Relaxed structures: ZrSn3Se8

In ZrSn3Se8, every Se atom was replaced by S or Te. Each began in the structure of ZrSn3Se8, and the atoms and the lattice relaxed within its symmetry.

ZrSn3Se8 (R-3m), relaxed in LDA (CP2K):
{"group": "R-3m", "cell": {"a": 7.605, "c": 17.852}, "sites": [["Se", "6c", 0, 0, 0.2461], ["Se", "18h", 0.0045, 0.5023, 0.7549], ["Sn", "9e", 0, 0.5, 0], ["Zr", "3a", 0, 0, 0]]}

ZrSn3S8 (R-3m), relaxed in r2SCAN+D3(BJ) (our DFT code):
{"group": "R-3m", "cell": {"a": 7.34, "c": 17.965}, "sites": [["S", "6c", 0, 0, 0.2529], ["S", "18h", 0.0015, 0.5007, 0.2518], ["Sn", "9e", 0, 0.5, 0], ["Zr", "3a", 0, 0, 0]]}

ZrSn3S8 (R-3m), relaxed in rVV10 (our DFT code):
{"group": "R-3m", "cell": {"a": 7.479, "c": 17.792}, "sites": [["S", "6c", 0, 0, 0.2505], ["S", "18h", 0.0015, 0.5007, 0.7503], ["Sn", "9e", 0, 0.5, 0], ["Zr", "3a", 0, 0, 0]]}

ZrSn3S8 (R-3m), relaxed in HSE06+D3(BJ) (our DFT code):
{"group": "R-3m", "cell": {"a": 7.26, "c": 17.377}, "sites": [["S", "6c", 0, 0, 0.2509], ["S", "18h", 0.0017, 0.5008, 0.2492], ["Sn", "9e", 0, 0.5, 0], ["Zr", "3a", 0, 0, 0]]}

ZrSn3Te8 (R-3m), relaxed in r2SCAN+D3(BJ) (our DFT code):
{"group": "R-3m", "cell": {"a": 8.303, "c": 19.375}, "sites": [["Sn", "9e", 0, 0.5, 0], ["Te", "6c", 0, 0, 0.2442], ["Te", "18h", 0.0084, 0.5042, 0.7559], ["Zr", "3a", 0, 0, 0]]}

ZrSn3Te8 (R-3m), relaxed in rVV10 (our DFT code):
{"group": "R-3m", "cell": {"a": 8.505, "c": 19.167}, "sites": [["Sn", "9e", 0, 0.5, 0], ["Te", "6c", 0, 0, 0.2389], ["Te", "18h", 0.0155, 0.5077, 0.7592], ["Zr", "3a", 0, 0, 0]]}

ZrSn3Te8 (R-3m), relaxed in HSE06+D3(BJ) (our DFT code):
{"group": "R-3m", "cell": {"a": 8.14, "c": 18.619}, "sites": [["Sn", "9e", 0, 0.5, 0], ["Te", "6c", 0, 0, 0.2411], ["Te", "18h", 0.0084, 0.5042, 0.7598], ["Zr", "3a", 0, 0, 0]]}

ZrSn3Te8 (R-3m), relaxed in LDA (CP2K):
{"group": "R-3m", "cell": {"a": 8.236, "c": 18.709}, "sites": [["Sn", "9e", 0, 0.5, 0], ["Te", "6c", 0, 0, 0.2402], ["Te", "18h", 0.013, 0.5065, 0.7591], ["Zr", "3a", 0, 0, 0]]}

ZrSn3S8 (R-3m), held on the lattice of ZrSn3Se8, relaxed in r2SCAN+D3(BJ) (our DFT code):
{"group": "R-3m", "cell": {"a": 7.648, "c": 18.921}, "sites": [["S", "6c", 0, 0, 0.2592], ["S", "18h", 0.0017, 0.5008, 0.2592], ["Sn", "9e", 0, 0.5, 0], ["Zr", "3a", 0, 0, 0]]}

ZrSn3S8 (R-3m), held on the lattice of ZrSn3Se8, relaxed in rVV10 (our DFT code):
{"group": "R-3m", "cell": {"a": 7.858, "c": 18.284}, "sites": [["S", "6c", 0, 0, 0.2554], ["S", "18h", 0.002, 0.501, 0.7439], ["Sn", "9e", 0, 0.5, 0], ["Zr", "3a", 0, 0, 0]]}

ZrSn3S8 (R-3m), held on the lattice of ZrSn3Se8, relaxed in HSE06+D3(BJ) (our DFT code):
{"group": "R-3m", "cell": {"a": 7.547, "c": 18.225}, "sites": [["S", "6c", 0, 0, 0.2568], ["S", "18h", 0.002, 0.501, 0.2561], ["Sn", "9e", 0, 0.5, 0], ["Zr", "3a", 0, 0, 0]]}
